Al5PAs3Sb (C222)

Al5PAs3Sb was derived from Ga5PAs3Sb (Imm2; itself made from GaAs by substitution) by replacing Ga by Al, then rearranging the As and Sb atoms into a pattern of space group C2.

Our DFT code relaxed the cell in HSE06, with our DFT code's soft PAW datasets, plane waves to 420 eV, Gaussian smearing of 0.02 eV. A copy was also relaxed with r2SCAN (our DFT code).

Computing times, on virtual CPUs of a shared AMD EPYC server
Method | k-points | One run
HSE06 (our DFT code) | 4×4×4 | 87 s on 6 CPUs
HSE06 (VASP) | 3×3×3 | not given
r2SCAN (our DFT code) | 4×4×4 | 1.8 min on 1 CPU
mBJ (VASP) | 4×4×4 | not given
DD-RSH-CAM (our DFT code) | 2×2×2 | 55 s on 2 CPUs
One run is the wall time to compute the 20-atom cell from scratch, at fixed geometry with those k-points, plus any analysis of its bands, orbitals and charges, which differs between methods. One run of DD-RSH-CAM (our DFT code) leaves out the run for its permittivity. Semilocal runs correct the energies, forces and stresses of HSE06 (VASP) for a coarse k-mesh, and a single run's time leaves them out.

Spin-orbit coupling is left out of the properties listed below, though the crystal holds Sb. The formation energy's elemental references include orthorhombic P.

data_Al5PAs3Sb
_symmetry_space_group_name_H-M 'C222'
_symmetry_Int_Tables_number 21
_cell_length_a 5.738
_cell_length_b 28.67
_cell_length_c 5.737
_cell_angle_alpha 90
_cell_angle_beta 90
_cell_angle_gamma 90
loop_
_atom_site_label
_atom_site_fract_x
_atom_site_fract_y
_atom_site_fract_z
P1 0 0.5 0.5
P2 0 0 0
Al1 0.2425 0.0458 0.257
Al2 0.2387 0.1516 0.7357
Al3 0.25 0.25 0.2431
As1 0 0.2983 0.5
As2 0 0.2 0
As3 0 0.0979 0.5
Sb1 0 0.4003 0

Property | Method and value
Band gap (eV) | HSE06 gives 1.62, r2SCAN gives 1.34
Formation energy (eV/atom) | HSE06 gives −0.549, r2SCAN gives −0.550
Volume per atom (Å³) | HSE06 gives 23.59, r2SCAN gives 23.59

In HSE06 the gap is direct in this ordered cell; the valence edge is mainly As p and Sb p; the conduction edge is mainly As s, Al p and Al s. PBEsol+D3(BJ) in the program VASP disagrees on the formation energy, giving −0.296 eV/atom. AK13 in the program VASP disagrees on the band gap, giving 2.17 eV.

At 0 K, PBEsol in our DFT code finds no imaginary vibration at the zone centre. In HSE06 another ordering, of space group C2, lies 4 meV/atom lower.